Crystal record: MgCo3C2 (P6422)

The starting structure is that of MgNi3B2 (P6422), with Ni replaced by Co, and B replaced by C.

VASP relaxed the atoms and the lattice in PBE, with PBE PAW potentials (C, Mg, Co), a 520 eV cutoff, Gaussian smearing of 0.1 eV and 6×6×3 k-points along the computed cell's own vectors. The spins are collinear and spin–orbit coupling is left out, so no moment has an orbital part. An atom's moment is the part within a sphere round it, so the atoms' moments needn't add up to the cell's.

Computing times, on virtual CPUs of a shared server
Method | k-points | Work | Runs | Total CPU time
PBE (VASP) | 6×6×3 | 1 cell of 18 atoms, relaxed | 4 | 28 min
A total includes any relaxation, mostly from another method's geometry, and further runs for band edges, spin states, other properties or references, whose cells and meshes can differ.

The PBE formation energy is against the pure elements, each relaxed by the same method, and has no fitted corrections. In a test on known compounds, such values lay typically 0.05 eV per atom from measured enthalpies, and over 0.18 in one case of ten.

The crystal is hexagonal, P6422 (No. 181), with a = 4.884 Å, c = 8.311 Å. These and the sites are of the conventional cell, and the computed one has 18 atoms.

Element | Site | Position | Spin moment in PBE (μB)
C | 6i | 0.6456, 0.2913, 0 | 0.00
Mg | 3a | 0, 0, 0 | 0.00
Co | 6f | 0, 1/2, 0.1416 | 0.00
Co | 3d | 1/2, 0, 1/2 | 0.00

Property | Method and value
Net spin moment of the 18-atom cell | PBE gives 0.00 μB
Formation energy | PBE gives 0.063 eV/atom
Volume | PBE gives 9.54 Å³ per atom

In PBE the state given has no atom with a moment of 0.1 μB or more, and no gap or one of under 0.1 eV. Its spins started with sizes of 2.5 μB on Co. The crystal was first relaxed from a start with parallel spins, and two other patterns of signs were then tried at that geometry. Both ended with much the same moments as the first. An order that wasn't tried may lie lower. The relaxation kept the symmetry of the atoms and their starting spins. Any distortions of under 0.02 Å were then averaged out.

As the formation energy is positive, the crystal is unstable against its elements in this method.